Crystal record: Mn2OTe (P3m1)

The starting structure is that of ZnO (P6_3mc), with Zn replaced by Mn and half of the O replaced by Te in one ordered arrangement.

Quantum ESPRESSO relaxed the cell in PBE, with PseudoDojo 0.4.1 norm-conserving PBE pseudopotentials, cutoffs of 100 Ry for the orbitals and 400 Ry for the density, and Gaussian smearing of 0.1 eV. That geometry also served for the hybrid HSE06 (VASP) and r2SCAN (GPAW). A copy was also relaxed with the machine-learned potential MACE-MPA-0.

Computing times, on virtual CPUs of a shared server
Method | k-points | One run
PBE (Quantum ESPRESSO) | 13×13×6 | 3.7 min on 16 CPUs
r2SCAN (GPAW) | 13×13×6 | not given
HSE06 (VASP) | 7×7×3 | not given
MACE-MPA-0 | n/a | under 1 s on 1 CPU
One run is the wall time to compute the 4-atom cell from scratch, at fixed geometry with those k-points, plus any analysis of its bands, orbitals and charges, which differs between methods.

The density of states is a broadened average over interpolated bands, and can be 20% or more from the value at the Fermi level itself. The formation energy's elemental references include antiferromagnetic fcc Mn. The Fermi velocity is from interpolated bands, which at times puts it 10 to 20% too low. The spins were started parallel, and another order may lie lower.

The crystal is trigonal, P3m1 (No. 156), with a = 3.578 Å, c = 6.984 Å. Its sites are O 1b (1/3, 2/3, 0.875); Mn 1b (1/3, 2/3, 0.595), 1a (0, 0, 0.943); Te 1a (0, 0, 0.348).

Formation energy (eV/atom): PBE gives −0.556
Spin moment per atom (μB): PBE gives 2.14, HSE06 gives 2.34, r2SCAN gives 2.25
Volume per atom (Å³): PBE gives 19.36, MACE-MPA-0 gives 21.49
Bulk modulus (GPa): MACE-MPA-0 gives 50
Density of states at E_F (states/eV per atom): PBE gives 0.54, r2SCAN gives 0.46
Mean Fermi velocity (10⁵ m/s): PBE gives 3.0, r2SCAN gives 3.5

It has no band gap in PBE, and the states at the Fermi level are mainly Mn d. In GPAW, PBE gives a formation energy of −0.437 eV/atom and a density of states at E_F of 0.62 states/eV per atom.

At 0 K, MACE-MPA-0 finds a vibration that is very soft or unstable.